Relaxed structures: ZrZn3

In ZrZn3, every Zr atom was replaced by Sc or Hf. Each began in the structure of ZrZn3, and the atoms and the lattice relaxed within its symmetry.

ScZn3 (Pm-3m), relaxed in r2SCAN:
{"group": "Pm-3m", "cell": {"a": 4.035}, "sites": [["Sc", "1a", 0, 0, 0], ["Zn", "3c", 0, 0.5, 0.5]]}

ScZn3 (Pm-3m), relaxed in PBEsol:
{"group": "Pm-3m", "cell": {"a": 4.005}, "sites": [["Sc", "1a", 0, 0, 0], ["Zn", "3c", 0, 0.5, 0.5]]}

ScZn3 (Pm-3m), relaxed in r2SCAN+SOC:
{"group": "Pm-3m", "cell": {"a": 4.034}, "sites": [["Sc", "1a", 0, 0, 0], ["Zn", "3c", 0, 0.5, 0.5]]}

HfZn3 (Pm-3m), relaxed in r2SCAN:
{"group": "Pm-3m", "cell": {"a": 3.998}, "sites": [["Hf", "1a", 0, 0, 0], ["Zn", "3c", 0, 0.5, 0.5]]}

HfZn3 (Pm-3m), relaxed in r2SCAN+SOC:
{"group": "Pm-3m", "cell": {"a": 3.996}, "sites": [["Hf", "1a", 0, 0, 0], ["Zn", "3c", 0, 0.5, 0.5]]}
